Relaxed structures: HgP2

One point defect at a time was put into HgP2: P vacancy; Hg vacancy; P-on-Hg antisite. The perfect cell has 27 atoms. Its lattice was held, and the atoms relaxed.

HgP2 (P-3m1), relaxed in rVV10:
{"group": "P-3m1", "cell": {"a": 3.327, "c": 7.538}, "sites": [["Hg", "1a", 0, 0, 0], ["P", "2d", "1/3", "2/3", 0.4179]]}

A neutral P vacancy in HgP2 (P-3m1), 27-atom cell, relaxed in rVV10:
{"group": "R3m", "cell": {"a": 9.98, "c": 22.613}, "sites": [["Hg", "9b", 0.1075, 0.5538, 0.2218], ["Hg", "9b", 0.1099, 0.2197, 0.8748], ["Hg", "9b", 0.1106, 0.5553, 0.8958], ["P", "3a", 0, 0, 0.3638], ["P", "3a", 0, 0, 0.689], ["P", "9b", 0.2189, 0.4378, 0.7566], ["P", "9b", 0.2199, 0.11, 0.7448], ["P", "9b", 0.2213, 0.4427, 0.0847], ["P", "18c", 0.0123, 0.345, 0.6972]]}

A neutral P vacancy in HgP2 (P-3m1), 27-atom cell, relaxed in r2SCAN+D3(BJ):
{"group": "R3m", "cell": {"a": 9.777, "c": 22.318}, "sites": [["Hg", "9b", 0.1044, 0.5522, 0.2219], ["Hg", "9b", 0.1085, 0.2171, 0.8678], ["Hg", "9b", 0.1105, 0.5552, 0.8968], ["P", "3a", 0, 0, 0.3647], ["P", "3a", 0, 0, 0.6882], ["P", "9b", 0.2183, 0.4365, 0.7596], ["P", "9b", 0.2204, 0.1102, 0.7438], ["P", "9b", 0.2218, 0.4436, 0.0859], ["P", "18c", 0.0141, 0.3472, 0.6986]]}

A neutral Hg vacancy in HgP2 (P-3m1), 27-atom cell, relaxed in rVV10:
{"group": "R-3m", "cell": {"a": 9.98, "c": 22.613}, "sites": [["Hg", "6c", 0, 0, 0.3357], ["Hg", "18f", 0, 0.3244, 0], ["P", "18h", 0.1103, 0.5551, 0.862], ["P", "18h", 0.1103, 0.5552, 0.1938], ["P", "18h", 0.1104, 0.2208, 0.8597]]}

A neutral Hg vacancy in HgP2 (P-3m1), 27-atom cell, relaxed in r2SCAN+D3(BJ):
{"group": "R-3m", "cell": {"a": 9.777, "c": 22.318}, "sites": [["Hg", "6c", 0, 0, 0.3359], ["Hg", "18f", 0, 0.3251, 0], ["P", "18h", 0.1101, 0.5551, 0.8622], ["P", "18h", 0.1102, 0.5551, 0.1938], ["P", "18h", 0.1103, 0.2207, 0.8596]]}

A neutral P-on-Hg antisite in HgP2 (P-3m1), 27-atom cell, relaxed in rVV10:
27
Lattice="0 5.7617 7.5377 -4.9898 2.8809 -7.5377 -4.9898 -2.8809 7.5377" pbc="T T T"
P -3.515 1.992 -4.467
P -6.809 1.959 -4.36
P -5.13 4.873 -4.392
Hg -6.502 0.282 -0.213
Hg -3.111 5.288 -0.055
Hg -4.873 2.84 0.03
Hg -6.519 5.842 0.011
P -5.114 -0.887 3.056
P -6.797 1.993 3.123
P -3.461 1.974 3.136
P -1.808 4.825 3.081
P -8.459 4.863 3.149
P -5.148 4.855 3.166
P -5.14 1.004 4.345
P -8.445 1.043 4.359
P -1.8 1.019 4.387
P -6.813 3.892 4.401
P -3.458 3.901 4.368
P -5.158 6.752 4.412
Hg -6.314 -0.371 7.448
Hg -5 3.015 7.424
Hg -3.266 0.164 7.522
Hg -3.082 5.693 7.494
P -8.744 4.953 8.515
P -6.798 3.901 11.766
P -5.14 1.037 11.921
P -3.515 3.9 11.926
